Relaxed structures: PtIn2

The outermost plane of In on both faces of a (111) film of PtIn2 was replaced by Al, Ga or Sn. The film has 12 atoms in its cell. They relaxed, at the in-plane lattice that an earlier step gave it.

A (111) film of PtIn2, about 15 Å thick, relaxed in PBEsol (GPAW):
12
Lattice="4.508 0 0 -2.254 3.9041 0 0 0 25.8554" pbc="T T F"
In 0 0 6.534
Pt 0 2.603 7.422
In 2.254 1.301 8.33
In 0 2.603 10.163
Pt 2.254 1.301 11.089
In 0 0 12.012
In 2.254 1.301 13.843
Pt 0 0 14.767
In 0 2.603 15.693
In 0 0 17.526
Pt 0 2.603 18.433
In 2.254 1.301 19.321

A (111) film of PtIn2, about 15 Å thick, with Al for the outermost In, relaxed in PBEsol (GPAW):
12
Lattice="4.508 0 0 -2.254 3.9041 0 0 0 25.7754" pbc="T T F"
Al 0 0 7.019
Pt 0 2.603 7.412
In 2.254 1.301 8.241
In 0 2.603 10.163
Pt 2.254 1.301 11.014
In 0 0 12.006
In 2.254 1.301 13.769
Pt 0 0 14.762
In 0 2.603 15.613
In 0 0 17.535
Pt 0 2.603 18.364
Al 2.254 1.301 18.757

A (111) film of PtIn2, about 15 Å thick, with Ga for the outermost In, relaxed in PBEsol (GPAW):
12
Lattice="4.508 0 0 -2.254 3.9041 0 0 0 25.7754" pbc="T T F"
Ga 0 0 6.95
Pt 0 2.603 7.407
In 2.254 1.301 8.256
In 0 2.603 10.154
Pt 2.254 1.301 11.019
In 0 0 12.002
In 2.254 1.301 13.773
Pt 0 0 14.757
In 0 2.603 15.621
In 0 0 17.52
Pt 0 2.603 18.369
Ga 2.254 1.301 18.825

A (111) film of PtIn2, about 15 Å thick, with Sn for the outermost In, relaxed in PBEsol (GPAW):
12
Lattice="4.508 0 0 -2.254 3.9041 0 0 0 25.7754" pbc="T T F"
Sn 0 0 6.514
Pt 0 2.603 7.377
In 2.254 1.301 8.308
In 0 2.603 10.124
Pt 2.254 1.301 11.071
In 0 0 11.954
In 2.254 1.301 13.822
Pt 0 0 14.705
In 0 2.603 15.651
In 0 0 17.468
Pt 0 2.603 18.399
Sn 2.254 1.301 19.261
